Relaxed structures: In3AlN3As

In In3AlN3As, every As atom was replaced by P or Sb. Each began in the structure of In3AlN3As, and the atoms and the lattice relaxed within its symmetry.

In3AlN3As (P3m1), relaxed in rMS-RPBEl (VASP):
{"group": "P3m1", "cell": {"a": 3.678, "c": 11.983}, "sites": [["Al", "1a", 0, 0, 0.7896], ["As", "1c", "2/3", "1/3", 0.6991], ["In", "1a", 0, 0, 0.239], ["In", "1c", "2/3", "1/3", 0.0026], ["In", "1c", "2/3", "1/3", 0.4768], ["N", "1a", 0, 0, 0.4217], ["N", "1a", 0, 0, 0.9467], ["N", "1c", "2/3", "1/3", 0.1845]]}

In3AlN3As (P3m1), relaxed in HSE06 (our DFT code):
{"group": "P3m1", "cell": {"a": 3.64, "c": 11.827}, "sites": [["Al", "1a", 0, 0, 0.7891], ["As", "1c", "2/3", "1/3", 0.6993], ["In", "1a", 0, 0, 0.2389], ["In", "1c", "2/3", "1/3", 0.0023], ["In", "1c", "2/3", "1/3", 0.4771], ["N", "1a", 0, 0, 0.4215], ["N", "1a", 0, 0, 0.9475], ["N", "1c", "2/3", "1/3", 0.1845]]}

In3AlN3As (P3m1), relaxed in HISS (our DFT code):
{"group": "P3m1", "cell": {"a": 3.616, "c": 11.731}, "sites": [["Al", "1a", 0, 0, 0.7886], ["As", "1c", "2/3", "1/3", 0.6992], ["In", "1a", 0, 0, 0.2389], ["In", "1c", "2/3", "1/3", 0.0022], ["In", "1c", "2/3", "1/3", 0.4774], ["N", "1a", 0, 0, 0.4214], ["N", "1a", 0, 0, 0.9477], ["N", "1c", "2/3", "1/3", 0.1845]]}

In3AlN3P (P3m1), relaxed in rMS-RPBEl (VASP):
{"group": "P3m1", "cell": {"a": 3.649, "c": 11.806}, "sites": [["Al", "1a", 0, 0, 0.7818], ["In", "1a", 0, 0, 0.2411], ["In", "1c", "2/3", "1/3", 0.4841], ["In", "1c", "2/3", "1/3", 0.9994], ["N", "1a", 0, 0, 0.4258], ["N", "1a", 0, 0, 0.942], ["N", "1c", "2/3", "1/3", 0.1841], ["P", "1c", "2/3", "1/3", 0.7017]]}

In3AlN3P (P3m1), relaxed in HSE06 (our DFT code):
{"group": "P3m1", "cell": {"a": 3.611, "c": 11.678}, "sites": [["Al", "1a", 0, 0, 0.7823], ["In", "1a", 0, 0, 0.2407], ["In", "1c", "2/3", "1/3", 0.4836], ["In", "1c", "2/3", "1/3", 0.9996], ["N", "1a", 0, 0, 0.4252], ["N", "1a", 0, 0, 0.9432], ["N", "1c", "2/3", "1/3", 0.1841], ["P", "1c", "2/3", "1/3", 0.7013]]}

In3AlN3P (P3m1), relaxed in HISS (our DFT code):
{"group": "P3m1", "cell": {"a": 3.586, "c": 11.601}, "sites": [["Al", "1a", 0, 0, 0.7824], ["In", "1a", 0, 0, 0.2407], ["In", "1c", "2/3", "1/3", 0.4834], ["In", "1c", "2/3", "1/3", 0.9999], ["N", "1a", 0, 0, 0.4249], ["N", "1a", 0, 0, 0.9436], ["N", "1c", "2/3", "1/3", 0.1841], ["P", "1c", "2/3", "1/3", 0.701]]}

In3AlN3Sb (P3m1), relaxed in r2SCAN (our DFT code):
{"group": "P3m1", "cell": {"a": 3.686, "c": 12.418}, "sites": [["Al", "1a", 0, 0, 0.8086], ["In", "1a", 0, 0, 0.2351], ["In", "1c", "2/3", "1/3", 0.0111], ["In", "1c", "2/3", "1/3", 0.459], ["N", "1a", 0, 0, 0.4113], ["N", "1a", 0, 0, 0.9574], ["N", "1c", "2/3", "1/3", 0.1851], ["Sb", "1c", "2/3", "1/3", 0.6924]]}

In3AlN3Sb (P3m1), relaxed in PBEsol (our DFT code):
{"group": "P3m1", "cell": {"a": 3.66, "c": 12.469}, "sites": [["Al", "1a", 0, 0, 0.8099], ["In", "1a", 0, 0, 0.2353], ["In", "1c", "2/3", "1/3", 0.0119], ["In", "1c", "2/3", "1/3", 0.4582], ["N", "1a", 0, 0, 0.4107], ["N", "1a", 0, 0, 0.9584], ["N", "1c", "2/3", "1/3", 0.185], ["Sb", "1c", "2/3", "1/3", 0.6907]]}

In3AlN3Sb (P3m1), relaxed in rMS-RPBEl (VASP):
{"group": "P3m1", "cell": {"a": 3.71, "c": 12.548}, "sites": [["Al", "1a", 0, 0, 0.8096], ["In", "1a", 0, 0, 0.235], ["In", "1c", "2/3", "1/3", 0.0111], ["In", "1c", "2/3", "1/3", 0.4587], ["N", "1a", 0, 0, 0.4109], ["N", "1a", 0, 0, 0.9579], ["N", "1c", "2/3", "1/3", 0.1848], ["Sb", "1c", "2/3", "1/3", 0.6919]]}

In3AlN3Sb (P3m1), relaxed in HSE06 (our DFT code):
{"group": "P3m1", "cell": {"a": 3.669, "c": 12.438}, "sites": [["Al", "1a", 0, 0, 0.8099], ["In", "1a", 0, 0, 0.2351], ["In", "1c", "2/3", "1/3", 0.0114], ["In", "1c", "2/3", "1/3", 0.4581], ["N", "1a", 0, 0, 0.4107], ["N", "1a", 0, 0, 0.9582], ["N", "1c", "2/3", "1/3", 0.1846], ["Sb", "1c", "2/3", "1/3", 0.692]]}

In3AlN3Sb (P3m1), relaxed in HISS (our DFT code):
{"group": "P3m1", "cell": {"a": 3.65, "c": 12.307}, "sites": [["Al", "1a", 0, 0, 0.8089], ["In", "1a", 0, 0, 0.2351], ["In", "1c", "2/3", "1/3", 0.011], ["In", "1c", "2/3", "1/3", 0.4592], ["N", "1a", 0, 0, 0.4107], ["N", "1a", 0, 0, 0.9583], ["N", "1c", "2/3", "1/3", 0.1847], ["Sb", "1c", "2/3", "1/3", 0.6922]]}

In3AlN3Sb (P3m1), held on the lattice of In3AlN3As, relaxed in r2SCAN (our DFT code):
{"group": "P3m1", "cell": {"a": 3.646, "c": 11.876}, "sites": [["Al", "1a", 0, 0, 0.8072], ["In", "1a", 0, 0, 0.2333], ["In", "1c", "2/3", "1/3", 0.0093], ["In", "1c", "2/3", "1/3", 0.4573], ["N", "1a", 0, 0, 0.4136], ["N", "1a", 0, 0, 0.9607], ["N", "1c", "2/3", "1/3", 0.1883], ["Sb", "1c", "2/3", "1/3", 0.6904]]}

In3AlN3Sb (P3m1), held on the lattice of In3AlN3As, relaxed in PBEsol (our DFT code):
{"group": "P3m1", "cell": {"a": 3.63, "c": 11.897}, "sites": [["Al", "1a", 0, 0, 0.8078], ["In", "1a", 0, 0, 0.2335], ["In", "1c", "2/3", "1/3", 0.0097], ["In", "1c", "2/3", "1/3", 0.4569], ["N", "1a", 0, 0, 0.4134], ["N", "1a", 0, 0, 0.9615], ["N", "1c", "2/3", "1/3", 0.1883], ["Sb", "1c", "2/3", "1/3", 0.6889]]}

In3AlN3Sb (P3m1), held on the lattice of In3AlN3As, relaxed in rMS-RPBEl (VASP):
{"group": "P3m1", "cell": {"a": 3.678, "c": 11.983}, "sites": [["Al", "1a", 0, 0, 0.8081], ["In", "1a", 0, 0, 0.2331], ["In", "1c", "2/3", "1/3", 0.0091], ["In", "1c", "2/3", "1/3", 0.457], ["N", "1a", 0, 0, 0.4135], ["N", "1a", 0, 0, 0.9613], ["N", "1c", "2/3", "1/3", 0.1881], ["Sb", "1c", "2/3", "1/3", 0.6897]]}

In3AlN3Sb (P3m1), held on the lattice of In3AlN3As, relaxed in HSE06 (our DFT code):
{"group": "P3m1", "cell": {"a": 3.64, "c": 11.828}, "sites": [["Al", "1a", 0, 0, 0.8073], ["In", "1a", 0, 0, 0.2331], ["In", "1c", "2/3", "1/3", 0.0087], ["In", "1c", "2/3", "1/3", 0.4575], ["N", "1a", 0, 0, 0.4134], ["N", "1a", 0, 0, 0.9614], ["N", "1c", "2/3", "1/3", 0.1879], ["Sb", "1c", "2/3", "1/3", 0.6906]]}

In3AlN3Sb (P3m1), held on the lattice of In3AlN3As, relaxed in HISS (our DFT code):
{"group": "P3m1", "cell": {"a": 3.616, "c": 11.731}, "sites": [["Al", "1a", 0, 0, 0.8061], ["In", "1a", 0, 0, 0.2332], ["In", "1c", "2/3", "1/3", 0.0082], ["In", "1c", "2/3", "1/3", 0.4592], ["N", "1a", 0, 0, 0.4134], ["N", "1a", 0, 0, 0.9611], ["N", "1c", "2/3", "1/3", 0.1876], ["Sb", "1c", "2/3", "1/3", 0.6913]]}
